Relaxed structures: Mg3ZnO4

One point defect at a time was put into strained Mg3ZnO4: Mg vacancy (site 2 of 2); Zn vacancy. The perfect cell has 32 atoms. Its lattice was held, and the atoms relaxed.

Mg3ZnO4 (P-42m), under -1% of biaxial strain in the (001) plane, relaxed in PBE (VASP):
{"group": "P-42m", "cell": {"a": 4.563, "c": 4.673}, "sites": [["Mg", "1b", 0.5, 0.5, 0.5], ["Mg", "2e", 0, 0.5, 0], ["O", "4n", 0.2529, 0.2529, 0.2471], ["Zn", "1c", 0, 0, 0.5]]}

A neutral Mg vacancy (site 2 of 2) in Mg3ZnO4 (P-42m), under -1% of biaxial strain in the (001) plane, 32-atom cell, spin-polarized, relaxed in PBE (VASP):
{"group": "I-42m", "cell": {"a": 9.125, "c": 9.345}, "sites": [["Mg", "2b", 0, 0, 0.5], ["Mg", "4c", 0, 0.5, 0], ["Mg", "16j", 0.0036, 0.2511, 0.7503], ["O", "8i", 0.1226, 0.1226, 0.6263], ["O", "8i", 0.1411, 0.1411, 0.1393], ["O", "16j", 0.1219, 0.3756, 0.3743], ["Zn", "8i", 0.2495, 0.2495, 0.4974]]}

A neutral Zn vacancy in Mg3ZnO4 (P-42m), under -1% of biaxial strain in the (001) plane, 32-atom cell, spin-polarized, relaxed in PBE (VASP):
{"group": "I-42m", "cell": {"a": 9.125, "c": 9.345}, "sites": [["Mg", "8i", 0.2499, 0.2499, 0.9975], ["Mg", "16j", 0.0027, 0.2518, 0.7473], ["O", "8i", 0.1258, 0.1258, 0.6242], ["O", "8i", 0.143, 0.143, 0.1444], ["O", "16j", 0.1247, 0.3741, 0.8747], ["Zn", "2b", 0, 0, 0.5], ["Zn", "4c", 0, 0.5, 0]]}
